Mn3NiAs (P-4m2)

Mn3NiAs was built from Mn3PtN (Pm-3m) by replacing N by As, then replacing Pt by Ni.

Structure relaxed by PBEsol in a DFT program. Relaxed separately: the hybrid HSE06 and r2SCAN.

Computing times, on virtual CPUs of a shared AMD EPYC server
Method | k-points | One run
PBEsol | 8×8×3 | 84 s on 1 CPU
r2SCAN | 8×8×3 | 94 s on 1 CPU
HSE06 | 8×8×3 | 93 s on 16 CPUs
PBEsol+DMFT (w2dynamics) | 12×12×8 | not given
One run is the wall time to compute the 10-atom cell from scratch, at fixed geometry with those k-points, plus any analysis of its bands, orbitals and charges, which differs between methods. DMFT's k-points and times are for primitive cells, which can have fewer atoms, and one run covers its bands and all the iterations of its loop.

A machine-learned potential finds that this structure, once disturbed, distorts and gains at least 438 meV per atom. The formation energy's elemental references include antiferromagnetic fcc Mn. HSE06 tends to make a metal's bands too wide and its moments too large, so a GGA is often nearer to measurement. The density of states is a broadened average over interpolated bands, and can be 20% or more from the value at the Fermi level itself. Bulk Mn3NiAs was computed with one antiparallel order, which can lower its symmetry. At its relaxed geometry under PBEsol, the parallel order ends within 15 meV per magnetic atom, so the true order is left open.

The crystal is tetragonal (P-4m2). Its 10-atom cell in POSCAR format:
Mn3NiAs
1.0
3.8262 0 0
0 3.8262 0
0 0 11.0213
As Mn Ni
2 6 2
Direct
0.5 0.5 0.25
0.5 0.5 0.75
0 0.5 0.3726
0.5 0 0.1274
0.5 0.5 0
0 0.5 0.8726
0.5 0 0.6274
0.5 0.5 0.5
0 0 0
0 0 0.5

At 0 K, PBEsol finds it unstable, with imaginary vibration at the zone centre (down to 56i cm⁻¹). In PBEsol it is unstable against its elements.

Formation energy (eV/atom): HSE06 gives 0.193, r2SCAN gives 0.202
Volume per atom (Å³): HSE06 gives 20.29, r2SCAN gives 18.54
Density of states within 0.4 eV of E_F (states/eV per atom): HSE06 gives 0.29, r2SCAN gives 0.50

The machine-learned potential MACE-MPA-0 has no result, as it relaxes the parent to another structure. Dynamical mean-field theory (PBEsol+DMFT in w2dynamics; U = 6 eV and J = 0.76 eV on Mn d; U = 8.5 eV and J = 0.93 eV on Ni d; a static U of 2 eV on As p) describes the paramagnet at 600 K. Such results depend on U and J, and some true Mott insulators stay metals. The paramagnet is a bad metal, in which d electrons of Mn scatter too strongly to form quasiparticles, so it has no mass enhancement. It has unscreened d moments of up to 3.0 μB.